Relaxed structures: K2Ag2SeTe

One point defect at a time was put into K2Ag2SeTe: K vacancy (next to 4 Ag, 4 Se and 1 Te); K interstitial; Ag interstitial. The perfect cell has 24 atoms. Its lattice was held, and the atoms relaxed.

K2Ag2SeTe (P4mm), relaxed in PBEsol (Quantum ESPRESSO):
{"group": "P4mm", "cell": {"a": 4.581, "c": 7.768}, "sites": [["Ag", "2c", 0, 0.5, 0.0084], ["K", "1a", 0, 0, 0.327], ["K", "1b", 0.5, 0.5, 0.6551], ["Se", "1b", 0.5, 0.5, 0.2136], ["Te", "1a", 0, 0, 0.7875]]}

A neutral K vacancy (next to 4 Ag, 4 Se and 1 Te) in K2Ag2SeTe (P4mm), 24-atom cell, relaxed in PBEsol (Quantum ESPRESSO):
{"group": "I4mm", "cell": {"a": 9.163, "c": 15.535}, "sites": [["Ag", "8d", 0, 0.2333, 0.7398], ["Ag", "8d", 0, 0.2409, 0.246], ["K", "2a", 0, 0, 0.0851], ["K", "4b", 0, 0.5, 0.0887], ["K", "8c", 0.2461, 0.2461, 0.4261], ["Se", "8c", 0.2473, 0.2473, 0.1462], ["Te", "2a", 0, 0, 0.3604], ["Te", "2a", 0, 0, 0.8614], ["Te", "4b", 0, 0.5, 0.3482]]}

A neutral K interstitial in K2Ag2SeTe (P4mm), 24-atom cell, relaxed in PBEsol (Quantum ESPRESSO):
25
Lattice="0 -9.1626 0 9.1626 0 0 -4.5813 -4.5813 7.7675" pbc="T T T"
Ag 2.291 -4.581 0.023
Ag 6.872 -4.581 0.067
Te 2.291 -6.98 1.563
Te 2.291 -2.182 1.563
Te 6.872 -6.928 1.772
Te 6.872 -2.234 1.772
K 0.226 -4.581 2.385
K 4.355 -4.581 2.385
K 0.037 -9.163 2.764
K 4.545 -9.163 2.764
K -2.291 -4.581 4.028
K 2.291 -11.403 5.177
K 2.291 -6.923 5.177
K -2.291 -11.089 5.399
K -2.291 -7.236 5.399
Se 0.058 -4.581 5.951
Se 4.523 -4.581 5.951
Se 0.06 -9.163 6.28
Se 4.521 -9.163 6.28
Ag -2.291 -4.581 7.513
Ag 0.09 -11.638 7.701
Ag 4.491 -11.638 7.701
Ag 0.09 -6.687 7.701
Ag 4.491 -6.687 7.701
Ag 2.291 -4.581 7.683

A neutral Ag interstitial in K2Ag2SeTe (P4mm), 24-atom cell, relaxed in PBEsol (Quantum ESPRESSO):
25
Lattice="0 -9.1626 0 9.1626 0 0 -4.5813 -4.5813 7.7675" pbc="T T T"
Ag 2.215 -4.748 0.043
Ag 0.146 -2.323 0.013
Ag 7.663 -9.111 0.125
Ag 0.146 -6.832 0.052
Ag 4.575 -3.29 0.141
Ag 4.991 -0.587 0.164
Te 2.474 -2.25 1.633
Te 6.822 -2.26 1.574
Te 6.876 -6.987 1.723
Te 2.346 -6.895 1.876
K 0.01 -4.544 2.571
K 0.153 -9.247 2.836
K 4.678 -4.739 2.898
K 4.555 -9.067 3.106
K -2.343 -11.401 5.135
K 2.395 -11.625 5.279
K -2.074 -6.933 5.359
K 2.208 -6.813 5.447
Se -0.136 -4.39 5.622
Se 0.095 -9.464 5.962
Se 4.813 -4.644 6.023
Se 4.614 -9.168 6.235
Ag -2.298 -13.606 7.749
Ag -0.053 -11.524 7.749
Ag 2.396 -9.348 7.764
